Relaxed structures: HfTiN2

Films of HfTiN2 with (11-20) faces were cut to different thicknesses. Each has the bulk's composition, and bare surfaces. The in-plane lattice was held at the bulk's, and all atoms relaxed.

The (11-20) surface of HfTiN2 (P-6m2), 4.6 Å film, relaxed in PBE (VASP):
12
Lattice="5.2797 0 0 0 5.2966 0 0 0 16.058" pbc="T T F"
Hf 2.64 4.153 6.548
N 1.28 2.64 6.59
N 4 2.64 6.59
Ti 0 1.203 6.68
Hf 2.64 1.687 8.029
Ti 0 3.578 8.029
N 1.288 5.269 8.029
N 3.991 5.269 8.029
Ti 0 1.203 9.378
N 1.28 2.64 9.468
N 4 2.64 9.468
Hf 2.64 4.153 9.51

The (11-20) surface of HfTiN2 (P-6m2), 6.1 Å film, relaxed in PBE (VASP):
16
Lattice="5.2797 0 0 0 5.2966 0 0 0 17.587" pbc="T T F"
Hf 2.64 4.151 6.49
Ti 0 1.168 6.733
N 1.282 2.648 6.659
N 3.998 2.648 6.659
N 1.291 5.286 7.893
N 3.989 5.286 7.893
Hf 2.64 1.71 8.049
Ti 0 3.586 8.026
Hf 2.64 4.358 9.538
Ti 0 0.937 9.561
N 1.291 2.638 9.694
N 3.989 2.638 9.694
Ti 0 3.817 10.854
N 1.282 5.296 10.928
N 3.998 5.296 10.928
Hf 2.64 1.503 11.097

The (11-20) surface of HfTiN2 (P-6m2), 7.6 Å film, relaxed in PBE (VASP):
20
Lattice="5.2797 0 0 0 5.2966 0 0 0 19.116" pbc="T T F"
Hf 2.64 4.162 6.492
N 1.277 2.652 6.632
N 4.002 2.652 6.632
Ti 0 1.166 6.717
N 1.291 5.281 7.949
N 3.988 5.281 7.949
Hf 2.64 1.729 8.014
Ti 0 3.55 8.053
Ti 0 0.919 9.558
N 1.278 2.651 9.558
N 4.001 2.651 9.558
Hf 2.64 4.39 9.558
Hf 2.64 1.729 11.102
Ti 0 3.55 11.063
N 1.291 5.281 11.167
N 3.988 5.281 11.167
Ti 0 1.166 12.399
N 1.277 2.652 12.484
N 4.002 2.652 12.484
Hf 2.64 4.162 12.624

The (11-20) surface of HfTiN2 (P-6m2), 9.2 Å film, relaxed in PBE (VASP):
24
Lattice="5.2797 0 0 0 5.2966 0 0 0 20.645" pbc="T T F"
Hf 2.64 4.163 6.49
N 1.277 2.655 6.639
N 4.002 2.655 6.639
Ti 0 1.169 6.714
N 1.286 5.287 7.943
N 3.994 5.287 7.943
Hf 2.64 1.739 8.015
Ti 0 3.538 8.062
Hf 2.64 4.391 9.516
Ti 0 0.903 9.555
N 1.282 2.645 9.599
N 3.998 2.645 9.599
N 1.282 5.293 11.046
N 3.998 5.293 11.046
Hf 2.64 1.743 11.129
Ti 0 3.551 11.09
Ti 0 0.89 12.583
Hf 2.64 4.387 12.63
N 1.286 2.638 12.702
N 3.994 2.638 12.702
Ti 0 3.817 13.931
N 1.277 0.007 14.006
N 4.002 0.007 14.006
Hf 2.64 1.515 14.155
